Relaxed structures: Zr2MoAg

In Zr2MoAg, every Mo atom was replaced by V, Cr or W. Each began in the structure of Zr2MoAg, and the atoms and the lattice relaxed within its symmetry.

Zr2MoAg (P4/mmm), relaxed in PBEsol (GPAW):
{"group": "P4/mmm", "cell": {"a": 3.369, "c": 6.606}, "sites": [["Ag", "1d", 0.5, 0.5, 0.5], ["Mo", "1c", 0.5, 0.5, 0], ["Zr", "2g", 0, 0, 0.2318]]}

Zr2MoAg (P4/mmm), relaxed in LDA (VASP):
{"group": "P4/mmm", "cell": {"a": 3.352, "c": 6.527}, "sites": [["Ag", "1d", 0.5, 0.5, 0.5], ["Mo", "1c", 0.5, 0.5, 0], ["Zr", "2g", 0, 0, 0.2326]]}

Zr2MoAg (P4/mmm), relaxed in N12 (VASP):
{"group": "P4/mmm", "cell": {"a": 3.375, "c": 6.728}, "sites": [["Ag", "1d", 0.5, 0.5, 0.5], ["Mo", "1c", 0.5, 0.5, 0], ["Zr", "2g", 0, 0, 0.2287]]}

Zr2VAg (P4/mmm), relaxed in PBEsol (GPAW):
{"group": "P4/mmm", "cell": {"a": 3.21, "c": 7.186}, "sites": [["Ag", "1d", 0.5, 0.5, 0.5], ["V", "1c", 0.5, 0.5, 0], ["Zr", "2g", 0, 0, 0.2275]]}

Zr2VAg (P4/mmm), relaxed in LDA (VASP):
{"group": "P4/mmm", "cell": {"a": 3.209, "c": 6.991}, "sites": [["Ag", "1d", 0.5, 0.5, 0.5], ["V", "1c", 0.5, 0.5, 0], ["Zr", "2g", 0, 0, 0.2264]]}

Zr2VAg (P4/mmm), relaxed in N12 (VASP):
{"group": "P4/mmm", "cell": {"a": 3.233, "c": 7.21}, "sites": [["Ag", "1d", 0.5, 0.5, 0.5], ["V", "1c", 0.5, 0.5, 0], ["Zr", "2g", 0, 0, 0.2237]]}

Zr2CrAg (P4/mmm), relaxed in PBEsol (GPAW):
{"group": "P4/mmm", "cell": {"a": 3.172, "c": 7.121}, "sites": [["Ag", "1d", 0.5, 0.5, 0.5], ["Cr", "1c", 0.5, 0.5, 0], ["Zr", "2g", 0, 0, 0.2176]]}

Zr2CrAg (P4/mmm), relaxed in LDA (VASP):
{"group": "P4/mmm", "cell": {"a": 3.146, "c": 7.059}, "sites": [["Ag", "1d", 0.5, 0.5, 0.5], ["Cr", "1c", 0.5, 0.5, 0], ["Zr", "2g", 0, 0, 0.2174]]}

Zr2CrAg (P4/mmm), relaxed in N12 (VASP):
{"group": "P4/mmm", "cell": {"a": 3.189, "c": 7.186}, "sites": [["Ag", "1d", 0.5, 0.5, 0.5], ["Cr", "1c", 0.5, 0.5, 0], ["Zr", "2g", 0, 0, 0.2138]]}

Zr2WAg (P4/mmm), relaxed in PBEsol (GPAW):
{"group": "P4/mmm", "cell": {"a": 3.359, "c": 6.702}, "sites": [["Ag", "1d", 0.5, 0.5, 0.5], ["W", "1c", 0.5, 0.5, 0], ["Zr", "2g", 0, 0, 0.2324]]}

Zr2WAg (P4/mmm), relaxed in LDA (VASP):
{"group": "P4/mmm", "cell": {"a": 3.346, "c": 6.604}, "sites": [["Ag", "1d", 0.5, 0.5, 0.5], ["W", "1c", 0.5, 0.5, 0], ["Zr", "2g", 0, 0, 0.2332]]}

Zr2WAg (P4/mmm), relaxed in N12 (VASP):
{"group": "P4/mmm", "cell": {"a": 3.357, "c": 6.854}, "sites": [["Ag", "1d", 0.5, 0.5, 0.5], ["W", "1c", 0.5, 0.5, 0], ["Zr", "2g", 0, 0, 0.2284]]}

Zr2CrAg (P4/mmm), held on the lattice of Zr2MoAg, relaxed in r2SCAN (VASP):
{"group": "P4/mmm", "cell": {"a": 3.4, "c": 6.732}, "sites": [["Ag", "1d", 0.5, 0.5, 0.5], ["Cr", "1c", 0.5, 0.5, 0], ["Zr", "2g", 0, 0, 0.2229]]}

Zr2CrAg (P4/mmm), held on the lattice of Zr2MoAg, relaxed in PBEsol (GPAW):
{"group": "P4/mmm", "cell": {"a": 3.369, "c": 6.606}, "sites": [["Ag", "1d", 0.5, 0.5, 0.5], ["Cr", "1c", 0.5, 0.5, 0], ["Zr", "2g", 0, 0, 0.2254]]}

Zr2CrAg (P4/mmm), held on the lattice of Zr2MoAg, relaxed in LDA (VASP):
{"group": "P4/mmm", "cell": {"a": 3.352, "c": 6.526}, "sites": [["Ag", "1d", 0.5, 0.5, 0.5], ["Cr", "1c", 0.5, 0.5, 0], ["Zr", "2g", 0, 0, 0.2256]]}

Zr2CrAg (P4/mmm), held on the lattice of Zr2MoAg, relaxed in N12 (VASP):
{"group": "P4/mmm", "cell": {"a": 3.375, "c": 6.727}, "sites": [["Ag", "1d", 0.5, 0.5, 0.5], ["Cr", "1c", 0.5, 0.5, 0], ["Zr", "2g", 0, 0, 0.2219]]}
